Relaxed structures: Sc3In2AlN6

In Sc3In2AlN6, every In atom was replaced by Ga or Y. Each began in the structure of Sc3In2AlN6, and the atoms and the lattice relaxed within its symmetry.

Sc3Ga2AlN6 (C2/m), unstable to distortion according to a learned potential, relaxed in PBEsol (VASP):
{"group": "C2/m", "cell": {"a": 10.207, "b": 3.109, "c": 8.49, "beta": 114.48}, "sites": [["Al", "2a", 0, 0, 0], ["Ga", "4i", 0.1628, 0.5, 0.8361], ["N", "4i", 0.002, 0, 0.7622], ["N", "4i", 0.1588, 0.5, 0.0686], ["N", "4i", 0.1667, 0.5, 0.5882], ["Sc", "2c", 0, 0, 0.5], ["Sc", "4i", 0.1655, 0.5, 0.3219]]}

Sc3Y2AlN6 (C2/m), relaxed in PBEsol (VASP):
{"group": "C2/m", "cell": {"a": 10.62, "b": 3.2, "c": 9.239, "beta": 115.45}, "sites": [["Al", "2a", 0, 0, 0], ["N", "4i", 0.006, 0, 0.257], ["N", "4i", 0.1478, 0.5, 0.0791], ["N", "4i", 0.1663, 0.5, 0.5782], ["Sc", "2c", 0, 0, 0.5], ["Sc", "4i", 0.1646, 0.5, 0.3367], ["Y", "4i", 0.1683, 0.5, 0.8315]]}

Sc3Y2AlN6 (C2/m), held on the lattice of Sc3In2AlN6, relaxed in PBEsol (VASP):
{"group": "C2/m", "cell": {"a": 10.537, "b": 3.174, "c": 8.89, "beta": 115.22}, "sites": [["Al", "2a", 0, 0, 0], ["N", "4i", 0.0061, 0, 0.2519], ["N", "4i", 0.1487, 0.5, 0.0808], ["N", "4i", 0.1654, 0.5, 0.5771], ["Sc", "2c", 0, 0, 0.5], ["Sc", "4i", 0.1647, 0.5, 0.3347], ["Y", "4i", 0.1677, 0.5, 0.8325]]}
